Relaxed structures: WMoRhCo5

In WMoRhCo5, a fraction x of the Rh atoms was replaced by Ru. Every composition used one cell of 16 atoms with 2 of these sites, and the atoms and the lattice relaxed.

WMoRhCo5 (Amm2), spin-polarized, relaxed in PBEsol (VASP):
{"group": "Amm2", "cell": {"a": 4.088, "b": 5.152, "c": 8.828}, "sites": [["Co", "2b", 0.5, 0, 0.8371], ["Co", "4d", 0, 0.2428, 0.9178], ["Co", "4e", 0.5, 0.2493, 0.5798], ["Mo", "2a", 0, 0, 0.6668], ["Rh", "2a", 0, 0, 0.1602], ["W", "2b", 0.5, 0, 0.3405]]}

WMoRuCo5 (Amm2), relaxed in PBEsol (VASP):
{"group": "Amm2", "cell": {"a": 4.087, "b": 5.117, "c": 8.873}, "sites": [["Co", "2b", 0.5, 0, 0.1618], ["Co", "4d", 0, 0.2422, 0.0815], ["Co", "4e", 0.5, 0.2487, 0.9207], ["Mo", "2a", 0, 0, 0.3315], ["Ru", "2a", 0, 0, 0.8404], ["W", "2b", 0.5, 0, 0.6618]]}
